Relaxed structures: Ca4PBiO

Biaxial strain was applied to Ca4PBiO in the (100) plane. Positive strain is tensile. Indices refer to the conventional cell of the ordered crystal (I4mm). The atoms and the rest of the lattice relaxed, so that the only stress is the imposed one.

Ca4PBiO (I4mm), -0.5% biaxial strain in the (100) plane, relaxed in PBE:
{"group": "Imm2", "cell": {"a": 4.584, "b": 4.619, "c": 16.258}, "sites": [["Bi", "2a", 0, 0, 0.8591], ["Ca", "2a", 0, 0, 0.3088], ["Ca", "2a", 0, 0, 0.6628], ["Ca", "2b", 0, 0.5, 0.0074], ["Ca", "2b", 0, 0.5, 0.5084], ["O", "2a", 0, 0, 0.5221], ["P", "2a", 0, 0, 0.1316]]}

Ca4PBiO (I4mm), +0.5% biaxial strain in the (100) plane, relaxed in PBE:
{"group": "Imm2", "cell": {"a": 4.595, "b": 4.63, "c": 16.421}, "sites": [["Bi", "2b", 0, 0.5, 0.1409], ["Ca", "2a", 0, 0, 0.4914], ["Ca", "2a", 0, 0, 0.9924], ["Ca", "2b", 0, 0.5, 0.3375], ["Ca", "2b", 0, 0.5, 0.6923], ["O", "2b", 0, 0.5, 0.4768], ["P", "2b", 0, 0.5, 0.8687]]}

Ca4PBiO (I4mm), +1% biaxial strain in the (100) plane, relaxed in PBE:
{"group": "Imm2", "cell": {"a": 4.583, "b": 4.653, "c": 16.503}, "sites": [["Bi", "2b", 0, 0.5, 0.1408], ["Ca", "2a", 0, 0, 0.4907], ["Ca", "2a", 0, 0, 0.9928], ["Ca", "2b", 0, 0.5, 0.3377], ["Ca", "2b", 0, 0.5, 0.6929], ["O", "2b", 0, 0.5, 0.4763], ["P", "2b", 0, 0.5, 0.8688]]}

Ca4PBiO (I4mm), +1% biaxial strain in the (100) plane, other dimensions held, relaxed in PBE:
{"group": "Imm2", "cell": {"a": 4.607, "b": 4.653, "c": 16.503}, "sites": [["Bi", "2b", 0, 0.5, 0.1408], ["Ca", "2a", 0, 0, 0.491], ["Ca", "2a", 0, 0, 0.9924], ["Ca", "2b", 0, 0.5, 0.3377], ["Ca", "2b", 0, 0.5, 0.6929], ["O", "2b", 0, 0.5, 0.4763], ["P", "2b", 0, 0.5, 0.8689]]}
